Relaxed structures: InSe

In InSe, one In atom in 14 (site 1 of 2) was replaced by Cd or Sn. All runs used one cell of 28 atoms, in which the atoms and the lattice relaxed.

InSe (R3m), relaxed in r2SCAN+D3(BJ)-ATM:
{"group": "R3m", "cell": {"a": 4.027, "c": 25.409}, "sites": [["In", "3a", 0, 0, 0.889], ["In", "3a", 0, 0, 0.9988], ["Se", "3a", 0, 0, 0.1727], ["Se", "3a", 0, 0, 0.3817]]}

Cd substituting for In (site 1 of 2) in InSe (R3m), 1 in 14, relaxed in r2SCAN+D3(BJ):
{"group": "R3", "cell": {"a": 10.708, "c": 24.811}, "sites": [["Cd", "3a", 0, 0, 0.0271], ["In", "3a", 0, 0, 0.1389], ["In", "9b", 0.0459, 0.8069, 0.6976], ["In", "9b", 0.0468, 0.8089, 0.8099], ["In", "9b", 0.143, 0.4286, 0.1432], ["In", "9b", 0.1434, 0.4279, 0.0308], ["Se", "3a", 0, 0, 0.3148], ["Se", "3a", 0, 0, 0.5267], ["Se", "9b", 0.0474, 0.8107, 0.1923], ["Se", "9b", 0.049, 0.8052, 0.9808], ["Se", "9b", 0.1415, 0.4294, 0.315], ["Se", "9b", 0.1424, 0.4289, 0.5266]]}

Cd substituting for In (site 1 of 2) in InSe (R3m), 1 in 14, relaxed in r2SCAN+D3(BJ)-ATM:
{"group": "R3", "cell": {"a": 10.721, "c": 24.898}, "sites": [["Cd", "3a", 0, 0, 0.9728], ["In", "3a", 0, 0, 0.8613], ["In", "9b", 0.0476, 0.238, 0.5236], ["In", "9b", 0.0488, 0.2388, 0.6358], ["In", "9b", 0.1402, 0.7125, 0.969], ["In", "9b", 0.1422, 0.7134, 0.8569], ["Se", "3a", 0, 0, 0.4737], ["Se", "3a", 0, 0, 0.6848], ["Se", "9b", 0.0454, 0.2372, 0.3513], ["Se", "9b", 0.0468, 0.2377, 0.1404], ["Se", "9b", 0.1385, 0.7157, 0.6855], ["Se", "9b", 0.1441, 0.7141, 0.4747]]}

Sn substituting for In (site 1 of 2) in InSe (R3m), 1 in 14, relaxed in r2SCAN+D3(BJ):
{"group": "R3", "cell": {"a": 10.684, "c": 25.327}, "sites": [["In", "3a", 0, 0, 0.8538], ["In", "9b", 0.0476, 0.2384, 0.6347], ["In", "9b", 0.0497, 0.2399, 0.5245], ["In", "9b", 0.1405, 0.7135, 0.858], ["In", "9b", 0.1416, 0.7126, 0.9682], ["Se", "3a", 0, 0, 0.4761], ["Se", "3a", 0, 0, 0.6839], ["Se", "9b", 0.0456, 0.2372, 0.3509], ["Se", "9b", 0.0462, 0.2373, 0.1426], ["Se", "9b", 0.1368, 0.7159, 0.6878], ["Se", "9b", 0.1381, 0.7152, 0.4723], ["Sn", "3a", 0, 0, 0.9727]]}

Sn substituting for In (site 1 of 2) in InSe (R3m), 1 in 14, relaxed in PBE+D3(BJ):
{"group": "R3", "cell": {"a": 10.718, "c": 24.911}, "sites": [["In", "3a", 0, 0, 0.1479], ["In", "9b", 0.0463, 0.8085, 0.6971], ["In", "9b", 0.0468, 0.8073, 0.8094], ["In", "9b", 0.1422, 0.4279, 0.0309], ["In", "9b", 0.143, 0.4265, 0.1432], ["Se", "3a", 0, 0, 0.3135], ["Se", "3a", 0, 0, 0.5265], ["Se", "9b", 0.0482, 0.8038, 0.1973], ["Se", "9b", 0.049, 0.8046, 0.9762], ["Se", "9b", 0.1419, 0.4293, 0.3128], ["Se", "9b", 0.1423, 0.4295, 0.5267], ["Sn", "3a", 0, 0, 0.0272]]}

Sn substituting for In (site 1 of 2) in InSe (R3m), 1 in 14, relaxed in r2SCAN+D3(BJ)-ATM:
{"group": "R3", "cell": {"a": 10.697, "c": 25.428}, "sites": [["In", "3a", 0, 0, 0.146], ["In", "9b", 0.0459, 0.8083, 0.6986], ["In", "9b", 0.0468, 0.8071, 0.8085], ["In", "9b", 0.1425, 0.4283, 0.0321], ["In", "9b", 0.1431, 0.4268, 0.142], ["Se", "3a", 0, 0, 0.3165], ["Se", "3a", 0, 0, 0.5235], ["Se", "9b", 0.0486, 0.8048, 0.1939], ["Se", "9b", 0.0493, 0.8034, 0.9793], ["Se", "9b", 0.1417, 0.4295, 0.3162], ["Se", "9b", 0.1422, 0.4294, 0.5236], ["Sn", "3a", 0, 0, 0.0274]]}
